Monoclinic La6C2N from first principles

The starting structure is a calculated one from the Alexandria database (agm005757774).

Method
We optimised the atoms and lattice with plane-wave PBEsol in our DFT code, keeping the symmetry. We then ran the hybrid HSE06 (our DFT code) and MVS (VASP) on the result. For comparison we relaxed it with the machine-learned potential PET-OMAD-S.

Computing times, on virtual CPUs of a shared AMD EPYC server
Method | k-points | One run
PBEsol (our DFT code) | 8×4×8 | 97 s on 1 CPU
MVS (VASP) | 8×4×8 | not given
HSE06 (our DFT code) | 8×4×8 | 1.9 min on 8 CPUs
PET-OMAD-S | n/a | under 1 s on 1 CPU
One run is the wall time to compute the 9-atom cell from scratch, at fixed geometry with those k-points, plus any analysis of its bands, orbitals and charges, which differs between methods.

The formation energy's elemental references include diamond-cubic C. HSE06 tends to make a metal's bands too wide and its moments too large, so a GGA is often nearer to measurement. MVS is the meta-GGA “made very simple”, a forerunner of SCAN. The density of states is a broadened average over interpolated bands, and can be 20% or more from the value at the Fermi level itself.

Properties
Formation energy (eV/atom): PBEsol gives −0.409, PET-OMAD-S gives −0.368
Volume per atom (Å³): PBEsol gives 26.06, PET-OMAD-S gives 25.57
Bulk modulus (GPa): PBEsol gives 40, PET-OMAD-S gives 54
Density of states at E_F (states/eV per atom): PBEsol gives 0.82, HSE06 gives 0.70, MVS gives 0.90
Shear modulus (GPa): PBEsol gives 10, PET-OMAD-S gives 15
Debye temperature from elasticity (K): PBEsol gives 147, PET-OMAD-S gives 175
Highest phonon at Γ (cm⁻¹): PBEsol gives 393, PET-OMAD-S gives 356

It has no band gap in PBEsol, and the states at the Fermi level are mainly La d. It has none in HSE06 either. r2SCAN in our DFT code has no result, as it relaxes the crystal to another structure.

Stability
At 0 K, PBEsol finds no imaginary vibration at the zone centre.

Structure
The crystal is monoclinic (C2/m). Its primitive cell in POSCAR format:
La6C2N
1.0
0 3.648 0
-2.7882 0 7.4394
8.6432 -1.824 -0.0002
C N La
2 1 6
Direct
0.335 0.6688 0.6699
0.665 0.3312 0.3301
0 0 0
0.1543 0.0997 0.3086
0.8457 0.9003 0.6914
0.1758 0.5636 0.3516
0.8242 0.4364 0.6484
0.492 0.7758 0.984
0.508 0.2242 0.016